Tetragonal Mg2Ir5NiB2 from first principles

The starting structure is Materials Project mp-1188248.

Method
VASP relaxed the atoms and the lattice in PBE, with PBE PAW potentials (B, Mg, Ni_pv, Ir), a 520 eV cutoff, Gaussian smearing of 0.1 eV and 3×3×9 k-points along the computed cell's own vectors. The spins are collinear and spin–orbit coupling is left out, so no moment has an orbital part. An atom's moment is the part within a sphere round it, so the atoms' moments needn't add up to the cell's. In a test, a search of spin orders like the one below ended with antiparallel spins for three in four known antiferromagnets, and with parallel ones for seven in eight ferromagnets.

Computing times, on virtual CPUs of a shared Intel Xeon server
Method | k-points | Work | Runs | Total CPU time
PBE (VASP) | 3×3×9 | 1 cell of 20 atoms, relaxed | 3 | 46 min
A total includes any relaxation, mostly from another method's geometry, and further runs for band edges, spin states, other properties or references, whose cells and meshes can differ.

The PBE formation energy is against the pure elements, each relaxed by the same method, and has no fitted corrections. In a test on known compounds, such values lay typically 0.05 eV per atom from measured enthalpies, and over 0.18 in one case of ten. It doesn't show whether the crystal is stable against other compounds.

Results
Property | Method and value
Net spin moment of the 20-atom cell | PBE gives 1.28 μB
Formation energy | PBE gives −0.372 eV/atom
Volume | PBE gives 12.88 Å³ per atom

In PBE the state given has parallel spins, and no gap or one of under 0.1 eV. Its spins started with sizes of 1.5 μB on Ni. The crystal was first relaxed from a start with parallel spins, and one other pattern of signs was then tried at that geometry. The first state is the one given. The other had antiparallel spins that cancel, and lay within 1 meV per atom of Ni of it, above or below. So small a difference leaves the true order open. The relaxation kept the symmetry of the atoms and their starting spins. Any distortions of under 0.02 Å were then averaged out.

Structure
The crystal is tetragonal (P4/mbm). Its 20-atom cell in extended XYZ format, in Å:
20
Lattice="9.3802 0 0 0 9.3802 0 0 0 2.9288" pbc="T T T"
B 1.19 5.88 0
B 8.19 3.5 0
B 3.5 1.19 0
B 5.88 8.19 0
Mg 3.035 7.725 0
Mg 6.345 1.655 0
Mg 1.655 3.035 0
Mg 7.725 6.345 0
Ni 4.69 4.69 0
Ni 0 0 0
Ir 0 4.69 1.464
Ir 4.69 0 1.464
Ir 5.357 6.687 1.464
Ir 4.023 2.693 1.464
Ir 8.713 1.997 1.464
Ir 0.667 7.383 1.464
Ir 6.687 4.023 1.464
Ir 2.693 5.357 1.464
Ir 1.997 0.667 1.464
Ir 7.383 8.713 1.464

Spin moments in μB, in the same order of atoms:
PBE: 0.00 0.00 0.00 0.00 0.00 0.00 0.00 0.00 0.35 0.35 0.02 0.02 0.06 0.06 0.06 0.06 0.06 0.06 0.06 0.06